Relaxed structures: ZrIr2In

In ZrIr2In, one In atom in 8 was replaced by Al or Sn. All runs used one cell of 32 atoms, in which the atoms and the lattice relaxed.

ZrIr2In (I4/mmm), relaxed in PBEsol:
{"group": "I4/mmm", "cell": {"a": 4.29, "c": 7.296}, "sites": [["In", "2b", 0, 0, 0.5], ["Ir", "4d", 0, 0.5, 0.25], ["Zr", "2a", 0, 0, 0]]}

ZrIr2In (I4/mmm), relaxed in HSE06:
{"group": "I4/mmm", "cell": {"a": 4.321, "c": 7.249}, "sites": [["In", "2b", 0, 0, 0.5], ["Ir", "4d", 0, 0.5, 0.25], ["Zr", "2a", 0, 0, 0]]}

Al substituting for In in ZrIr2In (I4/mmm), 1 in 8, relaxed in r2SCAN:
{"group": "I4/mmm", "cell": {"a": 8.642, "c": 14.512}, "sites": [["Al", "2b", 0, 0, 0.5], ["In", "2a", 0, 0, 0], ["In", "4c", 0, 0.5, 0], ["In", "8f", 0.25, 0.25, 0.25], ["Ir", "16n", 0, 0.2441, 0.3791], ["Ir", "16n", 0, 0.251, 0.1258], ["Zr", "4d", 0, 0.5, 0.25], ["Zr", "4e", 0, 0, 0.2511], ["Zr", "8h", 0.2497, 0.2497, 0.5]]}

Al substituting for In in ZrIr2In (I4/mmm), 1 in 8, relaxed in PBEsol:
{"group": "I4/mmm", "cell": {"a": 8.565, "c": 14.514}, "sites": [["Al", "2b", 0, 0, 0.5], ["In", "2a", 0, 0, 0], ["In", "4c", 0, 0.5, 0], ["In", "8f", 0.25, 0.25, 0.25], ["Ir", "16n", 0, 0.2443, 0.3788], ["Ir", "16n", 0, 0.2509, 0.1257], ["Zr", "4d", 0, 0.5, 0.25], ["Zr", "4e", 0, 0, 0.2509], ["Zr", "8h", 0.2497, 0.2497, 0.5]]}

Al substituting for In in ZrIr2In (I4/mmm), 1 in 8, relaxed in HSE06:
{"group": "I4/mmm", "cell": {"a": 8.623, "c": 14.428}, "sites": [["Al", "2b", 0, 0, 0.5], ["In", "2a", 0, 0, 0], ["In", "4c", 0, 0.5, 0], ["In", "8f", 0.25, 0.25, 0.25], ["Ir", "16n", 0, 0.2444, 0.379], ["Ir", "16n", 0, 0.2508, 0.1258], ["Zr", "4d", 0, 0.5, 0.25], ["Zr", "4e", 0, 0, 0.2512], ["Zr", "8h", 0.2496, 0.2496, 0.5]]}

Sn substituting for In in ZrIr2In (I4/mmm), 1 in 8, relaxed in r2SCAN:
{"group": "I4/mmm", "cell": {"a": 8.627, "c": 14.692}, "sites": [["In", "2a", 0, 0, 0], ["In", "4c", 0, 0.5, 0], ["In", "8f", 0.25, 0.25, 0.25], ["Ir", "16n", 0, 0.2493, 0.3757], ["Ir", "16n", 0, 0.2503, 0.1252], ["Sn", "2b", 0, 0, 0.5], ["Zr", "4d", 0, 0.5, 0.25], ["Zr", "4e", 0, 0, 0.2494], ["Zr", "8h", 0.2487, 0.2487, 0]]}

Sn substituting for In in ZrIr2In (I4/mmm), 1 in 8, relaxed in PBEsol:
{"group": "I4/mmm", "cell": {"a": 8.552, "c": 14.69}, "sites": [["In", "2a", 0, 0, 0], ["In", "4c", 0, 0.5, 0], ["In", "8f", 0.25, 0.25, 0.25], ["Ir", "16n", 0, 0.2494, 0.3756], ["Ir", "16n", 0, 0.2502, 0.1252], ["Sn", "2b", 0, 0, 0.5], ["Zr", "4d", 0, 0.5, 0.25], ["Zr", "4e", 0, 0, 0.2494], ["Zr", "8h", 0.2487, 0.2487, 0]]}

Sn substituting for In in ZrIr2In (I4/mmm), 1 in 8, relaxed in HSE06:
{"group": "I4/mmm", "cell": {"a": 8.609, "c": 14.605}, "sites": [["In", "2a", 0, 0, 0], ["In", "4c", 0, 0.5, 0], ["In", "8f", 0.25, 0.25, 0.25], ["Ir", "16n", 0, 0.2491, 0.3759], ["Ir", "16n", 0, 0.2502, 0.1252], ["Sn", "2b", 0, 0, 0.5], ["Zr", "4d", 0, 0.5, 0.25], ["Zr", "4e", 0, 0, 0.2494], ["Zr", "8h", 0.2486, 0.2486, 0]]}
